Relaxed structures: NbMo2

In NbMo2, every Mo atom was replaced by Ta, W or Re. Each began in the structure of NbMo2, and the atoms and the lattice relaxed within its symmetry.

NbMo2 (P-3m1), relaxed in r2SCAN (VASP):
{"group": "P-3m1", "cell": {"a": 3.065, "c": 6.222}, "sites": [["Mo", "2d", "1/3", "2/3", 0.3407], ["Nb", "1a", 0, 0, 0]]}

NbMo2 (P-3m1), relaxed in revPBE (SIESTA):
{"group": "P-3m1", "cell": {"a": 3.079, "c": 6.296}, "sites": [["Mo", "2d", "1/3", "2/3", 0.3409], ["Nb", "1a", 0, 0, 0]]}

NbTa2 (P-3m1), unstable to distortion according to a learned potential, relaxed in PBEsol (GPAW):
{"group": "P-3m1", "cell": {"a": 2.906, "c": 7.447}, "sites": [["Nb", "1a", 0, 0, 0], ["Ta", "2d", "1/3", "2/3", 0.3344]]}

NbTa2 (P-3m1), unstable to distortion according to a learned potential, relaxed in r2SCAN (VASP):
{"group": "P-3m1", "cell": {"a": 2.978, "c": 7.291}, "sites": [["Nb", "1a", 0, 0, 0], ["Ta", "2d", "1/3", "2/3", 0.335]]}

NbTa2 (P-3m1), unstable to distortion according to a learned potential, relaxed in revPBE (SIESTA):
{"group": "P-3m1", "cell": {"a": 3.001, "c": 7.343}, "sites": [["Nb", "1a", 0, 0, 0], ["Ta", "2d", "1/3", "2/3", 0.3349]]}

NbW2 (P-3m1), unstable to distortion according to a learned potential, relaxed in PBEsol (GPAW):
{"group": "P-3m1", "cell": {"a": 3.006, "c": 6.4}, "sites": [["Nb", "1a", 0, 0, 0], ["W", "2d", "1/3", "2/3", 0.3411]]}

NbW2 (P-3m1), unstable to distortion according to a learned potential, relaxed in r2SCAN (VASP):
{"group": "P-3m1", "cell": {"a": 3.031, "c": 6.446}, "sites": [["Nb", "1a", 0, 0, 0], ["W", "2d", "1/3", "2/3", 0.3423]]}

NbW2 (P-3m1), unstable to distortion according to a learned potential, relaxed in revPBE (SIESTA):
{"group": "P-3m1", "cell": {"a": 3.052, "c": 6.51}, "sites": [["Nb", "1a", 0, 0, 0], ["W", "2d", "1/3", "2/3", 0.3418]]}

NbRe2 (P-3m1), unstable to distortion according to a learned potential, relaxed in r2SCAN (VASP):
{"group": "P-3m1", "cell": {"a": 2.797, "c": 7.024}, "sites": [["Nb", "1a", 0, 0, 0], ["Re", "2d", "1/3", "2/3", 0.3493]]}

NbRe2 (P-3m1), unstable to distortion according to a learned potential, relaxed in revPBE (SIESTA):
{"group": "P-3m1", "cell": {"a": 2.821, "c": 7.085}, "sites": [["Nb", "1a", 0, 0, 0], ["Re", "2d", "1/3", "2/3", 0.3489]]}

NbTa2 (P-3m1), held on the lattice of NbMo2, relaxed in PBEsol (GPAW):
{"group": "P-3m1", "cell": {"a": 3.03, "c": 6.187}, "sites": [["Nb", "1a", 0, 0, 0], ["Ta", "2d", "1/3", "2/3", 0.331]]}

NbTa2 (P-3m1), held on the lattice of NbMo2, relaxed in r2SCAN (VASP):
{"group": "P-3m1", "cell": {"a": 3.064, "c": 6.222}, "sites": [["Nb", "1a", 0, 0, 0], ["Ta", "2d", "1/3", "2/3", 0.3314]]}

NbTa2 (P-3m1), held on the lattice of NbMo2, relaxed in revPBE (SIESTA):
{"group": "P-3m1", "cell": {"a": 3.079, "c": 6.296}, "sites": [["Nb", "1a", 0, 0, 0], ["Ta", "2d", "1/3", "2/3", 0.3316]]}
